Relaxed structures: GeFe2O4

Biaxial strain was applied to GeFe2O4 in the (111) plane. Positive strain is tensile. The atoms and the rest of the lattice relaxed, so that the only stress is the imposed one.

GeFe2O4 (Fd-3m), spin-polarized, relaxed in r2SCAN (VASP):
{"group": "Fd-3m", "origin": 2, "cell": {"a": 8.386}, "sites": [["Fe", "16d", 0, 0, 0.5], ["Ge", "8a", 0.125, 0.125, 0.125], ["O", "32e", 0.0023, 0.0023, 0.2477]]}

GeFe2O4 (Fd-3m), -1% biaxial strain in the (111) plane, spin-polarized, relaxed in PBEsol (VASP):
{"group": "R-3m", "cell": {"a": 5.84, "c": 14.637}, "sites": [["Fe", "3a", 0, 0, 0], ["Fe", "9d", 0, 0.5, 0.5], ["Ge", "6c", 0, 0, 0.3741], ["O", "6c", 0, 0, 0.2523], ["O", "18h", 0.0026, 0.5013, 0.2506]]}

GeFe2O4 (Fd-3m), -2% biaxial strain in the (111) plane, spin-polarized, relaxed in r2SCAN (VASP):
{"group": "R-3m", "cell": {"a": 5.812, "c": 14.944}, "sites": [["Fe", "3b", 0, 0, 0.5], ["Fe", "9e", 0, 0.5, 0], ["Ge", "6c", 0, 0, 0.1263], ["O", "6c", 0, 0, 0.2445], ["O", "18h", 0.0033, 0.5017, 0.7504]]}

GeFe2O4 (Fd-3m), -2% biaxial strain in the (111) plane, spin-polarized, relaxed in PBEsol (VASP):
{"group": "R-3m", "cell": {"a": 5.781, "c": 14.819}, "sites": [["Fe", "3a", 0, 0, 0], ["Fe", "9d", 0, 0.5, 0.5], ["Ge", "6c", 0, 0, 0.3733], ["O", "6c", 0, 0, 0.2532], ["O", "18h", 0.0015, 0.5007, 0.2506]]}

GeFe2O4 (Fd-3m), -3% biaxial strain in the (111) plane, spin-polarized, relaxed in r2SCAN (VASP):
{"group": "R-3m", "cell": {"a": 5.752, "c": 15.096}, "sites": [["Fe", "3a", 0, 0, 0], ["Fe", "9d", 0, 0.5, 0.5], ["Ge", "6c", 0, 0, 0.3733], ["O", "6c", 0, 0, 0.2564], ["O", "18h", 0.0021, 0.5011, 0.2503]]}

GeFe2O4 (Fd-3m), -3% biaxial strain in the (111) plane, spin-polarized, relaxed in PBEsol (VASP):
{"group": "R-3m", "cell": {"a": 5.722, "c": 14.999}, "sites": [["Fe", "3b", 0, 0, 0.5], ["Fe", "9e", 0, 0.5, 0], ["Ge", "6c", 0, 0, 0.1274], ["O", "6c", 0, 0, 0.246], ["O", "18h", 0.0003, 0.5002, 0.7506]]}

GeFe2O4 (Fd-3m), -3% biaxial strain in the (111) plane, other dimensions held, spin-polarized, relaxed in r2SCAN (VASP):
{"group": "R-3m", "cell": {"a": 5.752, "c": 14.526}, "sites": [["Fe", "3a", 0, 0, 0], ["Fe", "9d", 0, 0.5, 0.5], ["Ge", "6c", 0, 0, 0.3739], ["O", "6c", 0, 0, 0.2536], ["O", "18h", 0.0034, 0.5017, 0.2503]]}

GeFe2O4 (Fd-3m), -3% biaxial strain in the (111) plane, other dimensions held, spin-polarized, relaxed in PBEsol (VASP):
{"group": "R-3m", "cell": {"a": 5.722, "c": 14.449}, "sites": [["Fe", "3b", 0, 0, 0.5], ["Fe", "9e", 0, 0.5, 0], ["Ge", "6c", 0, 0, 0.1263], ["O", "6c", 0, 0, 0.2479], ["O", "18h", 0.0014, 0.5007, 0.7504]]}
